Relaxed structures: Ti2SiGe

The amount of As in Ti2SiGe was varied, by putting it in place of one Si atom in cells of 32 and 20 atoms. In each cell the atoms and the lattice relaxed.

Ti2SiGe (C2/m), relaxed in PBEsol:
{"group": "C2/m", "cell": {"a": 8.385, "b": 3.626, "c": 4.38, "beta": 116.53}, "sites": [["Ge", "2c", 0, 0, 0.5], ["Si", "2b", 0, 0.5, 0], ["Ti", "4i", 0.246, 0, 0.2451]]}

As substituting for Si in Ti2SiGe (C2/m), 12.5% As, relaxed in PBEsol:
{"group": "C2/m", "cell": {"a": 8.921, "b": 14.514, "c": 8.364, "beta": 117.35}, "sites": [["As", "2a", 0, 0, 0], ["Ge", "4f", 0.25, 0.25, 0.5], ["Ge", "4i", 0.2364, 0, 0.4923], ["Ge", "8j", 0.228, 0.3736, 0.995], ["Si", "2b", 0, 0.5, 0], ["Si", "4g", 0, 0.2529, 0], ["Si", "4h", 0, 0.1228, 0.5], ["Si", "4h", 0, 0.3732, 0.5], ["Ti", "4i", 0.1201, 0.5, 0.7417], ["Ti", "4i", 0.127, 0, 0.7522], ["Ti", "8j", 0.1214, 0.2476, 0.7451], ["Ti", "8j", 0.1242, 0.1268, 0.2411], ["Ti", "8j", 0.1256, 0.3765, 0.2539]]}

As substituting for Si in Ti2SiGe (C2/m), 12.5% As, relaxed in r2SCAN (doubtful: this method may have relaxed the cell to another structure than the given one):
{"group": "C2/m", "cell": {"a": 9.296, "b": 14.785, "c": 8.133, "beta": 117.18}, "sites": [["As", "2d", 0, 0.5, 0.5], ["Ge", "4e", 0.25, 0.25, 0], ["Ge", "4i", 0.2019, 0.5, 0.9781], ["Ge", "8j", 0.2021, 0.1229, 0.4839], ["Si", "2c", 0, 0, 0.5], ["Si", "4g", 0, 0.1367, 0], ["Si", "4g", 0, 0.3797, 0], ["Si", "4h", 0, 0.2393, 0.5], ["Ti", "4i", 0.1189, 0, 0.2223], ["Ti", "4i", 0.1293, 0.5, 0.2679], ["Ti", "8j", 0.1242, 0.2593, 0.255], ["Ti", "8j", 0.1299, 0.3693, 0.7331], ["Ti", "8j", 0.1301, 0.1178, 0.7701]]}

As substituting for Si in Ti2SiGe (C2/m), 20% As, relaxed in PBEsol:
{"group": "P-1", "cell": {"a": 6.942, "b": 7.011, "c": 7.81, "alpha": 97.76, "beta": 109.89, "gamma": 116.04}, "sites": [["As", "1h", 0.5, 0.5, 0.5], ["Ge", "1b", 0, 0, 0.5], ["Ge", "2i", 0.1871, 0.3819, 0.0722], ["Ge", "2i", 0.4066, 0.8188, 0.7226], ["Si", "2i", 0.0983, 0.7105, 0.3105], ["Si", "2i", 0.2968, 0.0941, 0.8902], ["Ti", "2i", 0.058, 0.3617, 0.3974], ["Ti", "2i", 0.1501, 0.0529, 0.2009], ["Ti", "2i", 0.2487, 0.7477, 0.0018], ["Ti", "2i", 0.3546, 0.4513, 0.7986], ["Ti", "2i", 0.4628, 0.1585, 0.5974]]}
